Relaxed structures: HfTi2Zn3

In HfTi2Zn3, every Zn atom was replaced by Li, Ag or Hg. Each began in the structure of HfTi2Zn3, and the atoms and the lattice relaxed within its symmetry.

HfTi2Zn3 (P4/mmm), relaxed in vdW-DF3-opt2 (Quantum ESPRESSO):
{"group": "P4/mmm", "cell": {"a": 3.161, "c": 9.487}, "sites": [["Hf", "1a", 0, 0, 0], ["Ti", "2g", 0, 0, 0.34], ["Zn", "1d", 0.5, 0.5, 0.5], ["Zn", "2h", 0.5, 0.5, 0.1826]]}

HfTi2Li3 (P4/mmm), spin-polarized, relaxed in PBEsol (our DFT code):
{"group": "P4/mmm", "cell": {"a": 3.203, "c": 9.483}, "sites": [["Hf", "1a", 0, 0, 0], ["Li", "1d", 0.5, 0.5, 0.5], ["Li", "2h", 0.5, 0.5, 0.1807], ["Ti", "2g", 0, 0, 0.3407]]}

HfTi2Li3 (P4/mmm), spin-polarized, relaxed in HSE06 (our DFT code):
{"group": "P4/mmm", "cell": {"a": 3.276, "c": 9.7}, "sites": [["Hf", "1a", 0, 0, 0], ["Li", "1d", 0.5, 0.5, 0.5], ["Li", "2h", 0.5, 0.5, 0.1767], ["Ti", "2g", 0, 0, 0.3382]]}

HfTi2Ag3 (P4/mmm), relaxed in PBEsol (our DFT code):
{"group": "P4/mmm", "cell": {"a": 2.844, "c": 12.655}, "sites": [["Ag", "1d", 0.5, 0.5, 0.5], ["Ag", "2h", 0.5, 0.5, 0.1755], ["Hf", "1a", 0, 0, 0], ["Ti", "2g", 0, 0, 0.3375]]}

HfTi2Ag3 (P4/mmm), relaxed in HSE06 (our DFT code):
{"group": "P4/mmm", "cell": {"a": 2.906, "c": 12.656}, "sites": [["Ag", "1d", 0.5, 0.5, 0.5], ["Ag", "2h", 0.5, 0.5, 0.1758], ["Hf", "1a", 0, 0, 0], ["Ti", "2g", 0, 0, 0.3377]]}

HfTi2Hg3 (P4/mmm), unstable to distortion according to a learned potential, relaxed in PBEsol (our DFT code):
{"group": "P4/mmm", "cell": {"a": 3.323, "c": 10.203}, "sites": [["Hf", "1a", 0, 0, 0], ["Hg", "1d", 0.5, 0.5, 0.5], ["Hg", "2h", 0.5, 0.5, 0.1804], ["Ti", "2g", 0, 0, 0.3407]]}

HfTi2Hg3 (P4/mmm), unstable to distortion according to a learned potential, relaxed in vdW-DF3-opt2 (Quantum ESPRESSO):
{"group": "P4/mmm", "cell": {"a": 3.346, "c": 10.251}, "sites": [["Hf", "1a", 0, 0, 0], ["Hg", "1d", 0.5, 0.5, 0.5], ["Hg", "2h", 0.5, 0.5, 0.1795], ["Ti", "2g", 0, 0, 0.3404]]}

HfTi2Hg3 (P4/mmm), unstable to distortion according to a learned potential, relaxed in HSE06 (our DFT code):
{"group": "P4/mmm", "cell": {"a": 3.364, "c": 10.189}, "sites": [["Hf", "1a", 0, 0, 0], ["Hg", "1d", 0.5, 0.5, 0.5], ["Hg", "2h", 0.5, 0.5, 0.1798], ["Ti", "2g", 0, 0, 0.3412]]}

HfTi2Ag3 (P4/mmm), held on the lattice of HfTi2Zn3, spin-polarized, relaxed in r2SCAN (our DFT code):
{"group": "P4/mmm", "cell": {"a": 3.174, "c": 9.539}, "sites": [["Ag", "1d", 0.5, 0.5, 0.5], ["Ag", "2h", 0.5, 0.5, 0.1821], ["Hf", "1a", 0, 0, 0], ["Ti", "2g", 0, 0, 0.3404]]}

HfTi2Ag3 (P4/mmm), held on the lattice of HfTi2Zn3, spin-polarized, relaxed in PBEsol (our DFT code):
{"group": "P4/mmm", "cell": {"a": 3.154, "c": 9.458}, "sites": [["Ag", "1d", 0.5, 0.5, 0.5], ["Ag", "2h", 0.5, 0.5, 0.184], ["Hf", "1a", 0, 0, 0], ["Ti", "2g", 0, 0, 0.341]]}

HfTi2Ag3 (P4/mmm), held on the lattice of HfTi2Zn3, spin-polarized, relaxed in HSE06 (our DFT code):
{"group": "P4/mmm", "cell": {"a": 3.186, "c": 9.588}, "sites": [["Ag", "1d", 0.5, 0.5, 0.5], ["Ag", "2h", 0.5, 0.5, 0.1808], ["Hf", "1a", 0, 0, 0], ["Ti", "2g", 0, 0, 0.341]]}
